Relaxed structures: RbBS3

Films of RbBS3 with (001) faces were cut to different thicknesses. Each has the bulk's composition, and bare surfaces. The in-plane lattice was held at the bulk's, and all atoms relaxed.

RbBS3 (P21/c), relaxed in HSE06:
{"group": "P2_1/c", "cell": {"a": 7.218, "b": 12.015, "c": 5.845, "beta": 104.51}, "sites": [["B", "4e", 0.2127, 0.7331, 0.1923], ["Rb", "4e", 0.2408, 0.0811, 0.2977], ["S", "4e", 0.0621, 0.6987, 0.8845], ["S", "4e", 0.3142, 0.5996, 0.3523], ["S", "4e", 0.4319, 0.6764, 0.6728]]}

RbBS3 (P21/c), relaxed in PBEsol:
{"group": "P2_1/c", "cell": {"a": 7.046, "b": 11.732, "c": 5.794, "beta": 105.01}, "sites": [["B", "4e", 0.2122, 0.7314, 0.191], ["Rb", "4e", 0.2401, 0.0801, 0.2971], ["S", "4e", 0.0579, 0.6952, 0.8793], ["S", "4e", 0.3146, 0.5951, 0.355], ["S", "4e", 0.4404, 0.6782, 0.6763]]}

RbBS3 (P21/c), relaxed in r2SCAN+D3(BJ):
{"group": "P2_1/c", "cell": {"a": 7.018, "b": 11.784, "c": 5.783, "beta": 106.24}, "sites": [["B", "4e", 0.2041, 0.7307, 0.1715], ["Rb", "4e", 0.2415, 0.0792, 0.296], ["S", "4e", 0.0487, 0.6939, 0.8547], ["S", "4e", 0.3063, 0.595, 0.3415], ["S", "4e", 0.4353, 0.6782, 0.6643]]}

The (001) surface of RbBS3 (P21/c), 5.6 Å film, relaxed in HSE06:
20
Lattice="7.2151 0 0 0 12.0174 0 0 0 17.2451" pbc="T T F"
S 0.56 8.509 5.375
S 3.265 7.543 6.675
S 4.844 1.816 6.781
Rb 1.93 4.198 6.879
B 1.601 8.378 6.919
S 0.035 7.251 6.965
Rb 5.484 10.506 7.066
B 5.607 2.68 8.099
S 1.709 9.836 8.122
S 4.856 4.287 8.595
S 3.896 7.731 8.65
S 7.043 2.181 9.123
B 3.145 9.338 9.146
Rb 3.268 1.512 10.179
B 7.151 3.64 10.326
S 1.502 4.767 10.28
Rb 6.822 7.82 10.366
S 3.908 10.202 10.464
S 5.487 4.475 10.57
S 0.977 3.509 11.871

The (001) surface of RbBS3 (P21/c), 5.6 Å film, relaxed in PBEsol:
20
Lattice="7.0458 0 0 0 11.7319 0 0 0 17.2451" pbc="T T F"
S 0.534 8.249 5.352
S 3.169 7.255 6.731
S 4.709 1.746 6.778
Rb 1.79 4.052 6.943
B 1.528 8.141 6.932
S 6.962 7.056 6.973
Rb 5.296 10.162 7.063
B 5.491 2.618 8.084
S 1.651 9.631 8.096
S 4.775 4.259 8.517
S 3.772 7.473 8.728
S 6.896 2.101 9.15
B 3.056 9.114 9.161
Rb 3.251 1.57 10.182
B 7.019 3.591 10.313
S 1.585 4.676 10.272
Rb 6.757 7.68 10.302
S 5.378 4.476 10.514
S 3.838 9.986 10.467
S 0.967 3.483 11.893

The (001) surface of RbBS3 (P21/c), 5.6 Å film, relaxed in r2SCAN:
20
Lattice="7.1288 0 0 0 11.9244 0 0 0 17.2451" pbc="T T F"
S 0.566 8.384 5.348
S 3.218 7.403 6.739
S 4.819 1.776 6.752
Rb 1.803 4.134 6.896
B 1.57 8.289 6.921
S 7.09 7.196 6.976
Rb 5.394 10.349 7.067
B 5.561 2.651 8.075
S 1.69 9.786 8.085
S 4.829 4.288 8.512
S 3.818 7.636 8.733
S 6.957 2.139 9.16
B 3.086 9.273 9.17
Rb 3.253 1.576 10.178
B 7.078 3.635 10.324
S 1.557 4.728 10.269
Rb 6.844 7.79 10.349
S 5.429 4.521 10.506
S 3.828 10.148 10.493
S 0.953 3.541 11.897

The (001) surface of RbBS3 (P21/c), 5.6 Å film, relaxed in r2SCAN+D3(BJ):
20
Lattice="7.0148 0 0 0 11.7821 0 0 0 17.2451" pbc="T T F"
S 0.551 8.284 5.359
S 4.758 1.773 6.687
S 3.195 7.306 6.766
Rb 1.733 4.052 6.865
B 1.553 8.201 6.933
S 6.959 7.113 6.999
Rb 5.302 10.237 7.076
B 5.472 2.62 8.042
S 1.678 9.707 8.088
S 4.753 4.261 8.473
S 3.756 7.521 8.772
S 6.831 2.076 9.157
B 3.037 9.162 9.204
Rb 3.207 1.545 10.169
S 1.55 4.669 10.246
B 6.956 3.581 10.312
Rb 6.776 7.73 10.381
S 5.314 4.476 10.479
S 3.751 10.009 10.558
S 0.943 3.498 11.886

The (001) surface of RbBS3 (P21/c), 8.4 Å film, relaxed in HSE06:
30
Lattice="7.2151 0 0 0 12.0174 0 0 0 20.0433" pbc="T T F"
S 1.292 9.402 5.089
S 6.129 2.702 5.945
Rb 1.791 4.819 6.187
S 0.159 8.004 6.162
Rb 6.178 11.416 6.737
B 1.773 8.88 6.817
S 3.326 7.831 6.971
B 6.144 3.129 7.64
S 1.609 10.091 8.252
S 4.592 3.747 8.433
S 0.383 3.068 8.749
S 3.071 7.458 9
Rb 6.545 7.567 9.514
B 2.713 9.258 9.56
S 4.258 10.386 9.736
S 5.263 4.377 10.307
Rb 2.975 1.559 10.529
B 6.807 3.249 10.483
S 6.449 1.449 11.043
S 1.923 9.077 11.294
S 4.928 9.755 11.61
S 0.696 4.082 11.791
B 3.377 9.137 12.403
S 6.194 1.822 13.072
B 0.533 2.871 13.226
Rb 3.342 5.407 13.306
S 2.146 1.995 13.881
Rb 0.514 10.827 13.856
S 3.391 8.711 14.098
S 1.014 3.394 14.954

The (001) surface of RbBS3 (P21/c), 8.4 Å film, relaxed in PBEsol:
30
Lattice="7.0458 0 0 0 11.7319 0 0 0 20.0433" pbc="T T F"
S 1.195 9.192 5.105
S 5.856 2.629 5.95
S 0.089 7.781 6.204
Rb 1.755 4.684 6.253
B 1.707 8.68 6.832
Rb 5.927 11.099 6.774
S 3.274 7.65 6.955
B 5.932 3.044 7.649
S 1.549 9.892 8.268
S 4.414 3.723 8.45
S 0.359 2.925 8.735
S 3.007 7.241 8.991
Rb 6.392 7.429 9.492
B 2.647 9.033 9.565
S 4.162 10.196 9.71
S 5.135 4.33 10.334
B 6.65 3.167 10.478
Rb 2.905 1.563 10.551
S 6.29 1.375 11.053
S 1.892 8.791 11.308
S 4.883 9.589 11.593
S 0.703 4.026 11.776
B 3.365 8.91 12.394
S 6.023 1.784 13.088
B 0.545 2.814 13.211
Rb 3.37 5.233 13.269
S 2.162 1.915 13.839
Rb 0.496 10.55 13.791
S 3.441 8.494 14.093
S 1.057 3.326 14.939

The (001) surface of RbBS3 (P21/c), 8.4 Å film, relaxed in r2SCAN:
30
Lattice="7.1288 0 0 0 11.9244 0 0 0 20.0433" pbc="T T F"
S 1.273 9.342 5.088
S 5.961 2.705 5.932
Rb 1.825 4.754 6.193
S 0.128 7.943 6.164
B 1.749 8.825 6.823
Rb 6.014 11.292 6.756
S 3.306 7.772 6.979
B 6.016 3.12 7.63
S 1.578 10.033 8.267
S 4.472 3.737 8.444
S 0.362 3.049 8.722
S 3.03 7.375 9.012
Rb 6.489 7.481 9.485
B 2.686 9.186 9.572
S 4.246 10.309 9.711
S 5.161 4.347 10.332
B 6.721 3.224 10.471
Rb 2.917 1.519 10.559
S 6.376 1.413 11.031
S 1.916 9.011 11.322
S 4.935 9.699 11.599
S 0.699 4.071 11.777
B 3.391 9.082 12.414
S 6.101 1.81 13.065
B 0.529 2.863 13.22
Rb 3.393 5.33 13.287
S 2.15 1.981 13.879
Rb 0.453 10.716 13.85
S 3.446 8.667 14.111
S 1.005 3.38 14.955

The (001) surface of RbBS3 (P21/c), 8.4 Å film, relaxed in r2SCAN+D3(BJ):
30
Lattice="7.0148 0 0 0 11.7821 0 0 0 20.0433" pbc="T T F"
S 1.33 9.213 5.116
S 5.717 2.718 5.925
Rb 1.847 4.652 6.125
S 0.14 7.844 6.182
Rb 5.898 11.149 6.76
B 1.761 8.707 6.864
S 3.297 7.631 7.057
B 5.816 3.131 7.622
S 1.577 9.931 8.294
S 4.279 3.703 8.476
S 0.305 3.092 8.675
S 2.998 7.269 9.092
Rb 6.452 7.318 9.502
B 2.685 9.097 9.606
S 4.262 10.192 9.69
B 6.571 3.206 10.437
S 4.994 4.301 10.354
Rb 2.804 1.427 10.542
S 6.259 1.378 10.951
S 1.936 8.983 11.368
S 4.977 9.594 11.567
S 0.664 4.04 11.75
B 3.44 9.022 12.421
S 5.959 1.74 12.986
B 0.481 2.816 13.179
Rb 3.358 5.258 13.284
S 2.101 1.953 13.861
Rb 0.395 10.543 13.919
S 3.539 8.609 14.118
S 0.912 3.322 14.927

The (001) surface of RbBS3 (P21/c), 11.2 Å film, relaxed in HSE06:
40
Lattice="7.2151 0 0 0 12.0174 0 0 0 22.8416" pbc="T T F"
S 1.247 9.403 5.841
S 4.32 1.851 6.347
S 0.179 7.796 6.666
Rb 1.978 4.631 6.87
Rb 5.758 10.818 7.202
B 5.456 2.728 7.312
S 3.307 7.79 7.537
B 1.664 8.709 7.53
S 5.209 4.522 7.861
S 7.038 2.073 8.068
S 1.344 9.623 9.148
S 3.134 7.114 9.498
Rb 2.849 0.921 9.594
B 6.696 2.689 9.843
S 5.136 3.86 9.827
Rb 6.709 6.977 10.174
B 2.698 8.814 10.262
S 4.368 9.829 10.264
S 6.183 1.143 10.815
S 0.961 3.471 10.777
S 4.106 10.874 12.027
S 2.113 8.547 12.065
S 5.921 2.189 12.578
B 0.375 3.203 12.579
Rb 3.58 5.04 12.668
S 5.153 8.157 13.015
B 3.593 9.329 12.998
Rb 0.225 11.097 13.248
S 7.155 4.903 13.344
S 1.73 2.395 13.694
S 3.251 9.944 14.774
S 5.08 7.496 14.981
B 1.41 3.309 15.312
S 6.982 4.227 15.304
B 4.833 9.29 15.529
Rb 4.531 1.199 15.639
Rb 1.095 7.387 15.972
S 2.895 4.221 16.175
S 5.969 10.167 16.494
S 1.827 2.614 17.001

The (001) surface of RbBS3 (P21/c), 11.2 Å film, relaxed in PBEsol:
40
Lattice="7.0458 0 0 0 11.7319 0 0 0 22.8416" pbc="T T F"
S 1.135 9.134 5.871
S 4.1 1.814 6.474
S 0.11 7.522 6.767
Rb 1.927 4.533 6.989
Rb 5.576 10.541 7.297
B 5.301 2.692 7.368
S 3.265 7.62 7.544
B 1.601 8.492 7.572
S 5.121 4.501 7.916
S 6.907 2.003 8.053
S 1.295 9.426 9.182
S 3.098 6.9 9.508
Rb 2.778 0.903 9.598
B 6.574 2.606 9.831
S 4.977 3.726 9.854
Rb 6.574 6.773 10.2
B 2.633 8.581 10.29
S 4.314 9.572 10.335
S 6.088 1.045 10.787
S 0.978 3.45 10.762
S 2.024 8.282 12.08
S 3.96 10.687 12.054
S 5.734 2.16 12.507
B 0.369 3.151 12.552
Rb 3.473 4.959 12.641
S 5.07 8.005 12.988
B 3.473 9.126 13.01
Rb 0.224 10.829 13.243
S 6.95 4.832 13.334
S 1.706 2.306 13.659
S 3.14 9.729 14.788
S 4.927 7.231 14.926
B 1.401 3.24 15.27
S 6.782 4.112 15.297
Rb 4.471 1.191 15.544
B 4.747 9.04 15.473
Rb 1.075 7.199 15.853
S 2.892 4.21 16.074
S 5.948 9.917 16.368
S 1.866 2.598 16.97

The (001) surface of RbBS3 (P21/c), 11.2 Å film, relaxed in r2SCAN:
40
Lattice="7.1288 0 0 0 11.9244 0 0 0 22.8416" pbc="T T F"
S 1.215 9.339 5.868
S 4.192 1.851 6.39
S 0.148 7.722 6.703
Rb 1.934 4.617 6.994
B 5.384 2.717 7.297
Rb 5.64 10.719 7.253
S 3.29 7.749 7.565
B 1.635 8.656 7.563
S 5.203 4.534 7.847
S 6.974 2.025 8.025
S 1.304 9.566 9.187
S 3.102 7.035 9.524
Rb 2.805 0.906 9.579
B 6.639 2.648 9.805
S 5.056 3.809 9.797
Rb 6.627 6.9 10.193
B 2.652 8.729 10.303
S 4.33 9.752 10.313
S 0.977 3.481 10.734
S 6.148 1.096 10.781
S 2.06 8.443 12.107
S 4.018 10.828 12.061
S 5.836 2.173 12.529
B 0.385 3.195 12.538
Rb 3.539 5.025 12.649
S 5.11 8.116 13.044
B 3.527 9.277 13.037
S 7.063 4.89 13.317
Rb 0.232 11.019 13.262
S 1.734 2.359 13.654
S 3.192 9.899 14.816
S 4.963 7.39 14.995
B 1.402 3.268 15.278
S 6.876 4.175 15.277
B 4.781 9.207 15.545
Rb 4.525 1.205 15.588
Rb 1.103 7.307 15.847
S 2.889 4.202 16.138
S 5.974 10.073 16.452
S 1.822 2.585 16.974

The (001) surface of RbBS3 (P21/c), 11.2 Å film, relaxed in r2SCAN+D3(BJ):
40
Lattice="7.0148 0 0 0 11.7821 0 0 0 22.8416" pbc="T T F"
S 1.211 9.279 5.906
S 4.087 1.838 6.392
S 0.138 7.652 6.713
Rb 1.889 4.578 7.015
B 5.3 2.69 7.283
Rb 5.498 10.586 7.281
S 3.263 7.672 7.607
B 1.61 8.58 7.598
S 5.144 4.509 7.839
S 6.883 1.979 8.002
S 1.259 9.472 9.227
Rb 2.751 0.882 9.578
S 3.046 6.931 9.551
B 6.549 2.606 9.779
S 4.962 3.754 9.775
Rb 6.519 6.803 10.219
B 2.597 8.619 10.339
S 4.275 9.633 10.354
S 0.989 3.462 10.705
S 6.07 1.056 10.758
S 1.999 8.32 12.137
S 3.933 10.727 12.084
S 5.728 2.149 12.488
B 0.391 3.163 12.503
Rb 3.484 4.979 12.622
S 5.041 8.028 13.067
B 3.454 9.176 13.063
S 6.957 4.851 13.29
Rb 0.237 10.9 13.264
S 1.73 2.31 13.615
S 3.12 9.804 14.839
S 4.859 7.274 15.002
B 1.379 3.202 15.243
S 6.741 4.11 15.235
Rb 4.505 1.197 15.561
B 4.703 9.092 15.559
Rb 1.1 7.204 15.826
S 2.85 4.13 16.128
S 5.917 9.944 16.449
S 1.777 2.503 16.936
